Relaxed structures: KBa4Sb3O

A uniaxial stress strained KBa4Sb3O along [001]. Positive strain is tensile. Indices refer to the conventional cell of the ordered crystal (I4/mcm). The atoms and the rest of the lattice relaxed, so that the only stress is the imposed one.

KBa4Sb3O (I4/mcm), relaxed in PBE (VASP) (doubtful):
{"group": "I4/mcm", "cell": {"a": 8.955, "c": 16.836}, "sites": [["Ba", "16l", 0.1579, 0.3421, 0.154], ["K", "4c", 0, 0, 0], ["O", "4b", 0, 0.5, 0.25], ["Sb", "4a", 0, 0, 0.25], ["Sb", "8h", 0.1156, 0.3844, 0.5]]}

KBa4Sb3O (I4/mcm), -1% uniaxial strain along [001], relaxed in PBE (VASP):
{"group": "I4/mcm", "cell": {"a": 8.98, "c": 16.668}, "sites": [["Ba", "16l", 0.1581, 0.3419, 0.154], ["K", "4c", 0, 0, 0], ["O", "4b", 0, 0.5, 0.25], ["Sb", "4a", 0, 0, 0.25], ["Sb", "8h", 0.1154, 0.3846, 0.5]]}

KBa4Sb3O (I4/mcm), +1% uniaxial strain along [001], relaxed in PBE (VASP):
{"group": "I4/mcm", "cell": {"a": 8.932, "c": 17.005}, "sites": [["Ba", "16l", 0.1577, 0.3423, 0.154], ["K", "4c", 0, 0, 0], ["O", "4b", 0, 0.5, 0.25], ["Sb", "4a", 0, 0, 0.25], ["Sb", "8h", 0.1158, 0.3842, 0.5]]}

KBa4Sb3O (I4/mcm), +2% uniaxial strain along [001], relaxed in PBE (VASP) (doubtful):
{"group": "I4/mcm", "cell": {"a": 8.91, "c": 17.173}, "sites": [["Ba", "16l", 0.1575, 0.3425, 0.154], ["K", "4c", 0, 0, 0], ["O", "4b", 0, 0.5, 0.25], ["Sb", "4a", 0, 0, 0.25], ["Sb", "8h", 0.116, 0.384, 0.5]]}

KBa4Sb3O (I4/mcm), +2% uniaxial strain along [001], other dimensions held, relaxed in PBE (VASP):
{"group": "I4/mcm", "cell": {"a": 8.955, "c": 17.173}, "sites": [["Ba", "16l", 0.1569, 0.3431, 0.1541], ["K", "4c", 0, 0, 0], ["O", "4b", 0, 0.5, 0.25], ["Sb", "4a", 0, 0, 0.25], ["Sb", "8h", 0.1156, 0.3844, 0.5]]}
